Relaxed structures: HfTiO4

In HfTiO4, one Ti atom in 4 was replaced by Nb or Pd. All runs used one cell of 24 atoms, in which the atoms and the lattice relaxed.

Nb substituting for Ti in HfTiO4 (Pmma), 1 in 4, spin-polarized, relaxed in r2SCAN (VASP):
24
Lattice="-3.9245 3.9068 0 3.9245 3.9068 0 0 -3.9068 -10.0771" pbc="T T T"
O -0.981 0 -9.288
O 2.943 0 -9.288
Hf -2.943 -0.016 -8.764
Hf 0.981 0.016 -8.764
O 0.981 -1.953 -8.245
O 0.981 1.953 -8.203
O 0.981 -0.016 -6.62
O 0.981 3.923 -6.62
Nb -2.943 1.953 -6.162
Ti 0.981 1.953 -6.192
O -0.98 1.953 -5.828
O 2.943 1.953 -5.828
O -2.943 1.953 -4.21
O 0.981 1.953 -4.236
Ti -0.935 1.953 -3.837
Ti 2.897 1.953 -3.837
O -0.981 0 -3.471
O -0.981 3.907 -3.471
O -0.927 1.953 -1.861
O -1.035 5.86 -1.861
Hf -0.981 3.907 -1.359
Hf 2.943 3.907 -1.359
O -2.943 3.858 -0.811
O 0.981 3.955 -0.811

Nb substituting for Ti in HfTiO4 (Pmma), 1 in 4, spin-polarized, relaxed in PBE (VASP):
24
Lattice="-3.9493 3.9294 0 3.9493 3.9294 0 0 -3.9294 -10.1581" pbc="T T T"
O -0.987 0 -9.365
O 2.962 0 -9.365
Hf -2.962 -0.015 -8.83
Hf 0.987 0.015 -8.83
O 0.987 -1.965 -8.299
O 0.987 1.965 -8.26
O 0.987 -0.014 -6.668
O 0.987 3.944 -6.668
Nb -2.962 1.965 -6.205
Ti 0.987 1.965 -6.24
O -0.981 1.965 -5.875
O 2.955 1.965 -5.875
O 0.987 1.965 -4.269
O -2.962 1.965 -4.248
Ti -0.94 1.965 -3.877
Ti 2.914 1.965 -3.877
O -0.987 0 -3.501
O -0.987 3.929 -3.501
O -0.939 1.965 -1.886
O -1.035 5.894 -1.886
Hf -0.987 3.929 -1.373
Hf 2.962 3.929 -1.373
O -2.962 3.888 -0.813
O 0.987 3.971 -0.813

Pd substituting for Ti in HfTiO4 (Pmma), 1 in 4, relaxed in r2SCAN (VASP):
24
Lattice="-3.9137 3.908 0 3.9137 3.908 0 0 -3.908 -9.9771" pbc="T T T"
O -0.978 0 -9.183
O 2.935 0 -9.183
Hf -2.935 -0.006 -8.637
Hf 0.978 0.006 -8.637
O 0.978 -1.954 -8.132
O 0.978 1.954 -8.112
O 0.978 0.037 -6.509
O 0.978 3.871 -6.509
Pd -2.935 1.954 -6.135
Ti 0.978 1.954 -6.125
O -0.959 1.954 -5.79
O 2.916 1.954 -5.79
O 0.978 1.954 -4.191
O -2.935 1.954 -4.149
Ti -0.979 1.954 -3.845
Ti 2.936 1.954 -3.845
O -0.978 0 -3.466
O -0.978 3.908 -3.466
O -1.004 1.954 -1.864
O -0.953 5.862 -1.864
Hf -0.978 3.908 -1.346
Hf 2.935 3.908 -1.346
O -2.935 3.931 -0.8
O 0.978 3.885 -0.8

Pd substituting for Ti in HfTiO4 (Pmma), 1 in 4, relaxed in PBE (VASP):
24
Lattice="-3.9402 3.932 0 3.9402 3.932 0 0 -3.932 -10.0929" pbc="T T T"
O -0.985 0 -9.297
O 2.955 0 -9.297
Hf -2.955 -0.008 -8.74
Hf 0.985 0.008 -8.74
O 0.985 -1.966 -8.22
O 0.985 1.966 -8.201
O 0.985 0.043 -6.599
O 0.985 3.889 -6.599
Pd -2.955 1.966 -6.207
Ti 0.985 1.966 -6.191
O -0.965 1.966 -5.84
O 2.935 1.966 -5.84
O 0.985 1.966 -4.251
O -2.955 1.966 -4.206
Ti -0.987 1.966 -3.889
Ti 2.957 1.966 -3.889
O -0.985 0 -3.497
O -0.985 3.932 -3.497
O -1.01 1.966 -1.891
O -0.96 5.898 -1.891
Hf -0.985 3.932 -1.361
Hf 2.955 3.932 -1.361
O 0.985 3.91 -0.805
O -2.955 3.954 -0.805
